Relaxed structures: TiO2

Biaxial strain was applied to TiO2 in the (0001) plane. Positive strain is tensile. The atoms and the rest of the lattice relaxed, so that the only stress is the imposed one.

TiO2 (P3221), -1.6% biaxial strain in the (0001) plane, relaxed in PBE (VASP):
{"group": "P3_221", "cell": {"a": 5.664, "c": 6.455}, "sites": [["O", "6c", 0.2084, 0.7854, 0.5023], ["Ti", "3a", 0, 0.4984, "1/3"]]}

TiO2 (P3221), -0.8% biaxial strain in the (0001) plane, relaxed in PBE (VASP):
{"group": "P3_221", "cell": {"a": 5.71, "c": 6.39}, "sites": [["O", "6c", 0.2097, 0.7852, 0.5019], ["Ti", "3a", 0, 0.4986, "1/3"]]}

TiO2 (P3221), +1.6% biaxial strain in the (0001) plane, other dimensions held, relaxed in PBE (VASP):
{"group": "P3_221", "cell": {"a": 5.848, "c": 6.324}, "sites": [["O", "6c", 0.2155, 0.7838, 0.5002], ["Ti", "3a", 0, 0.4998, "1/3"]]}
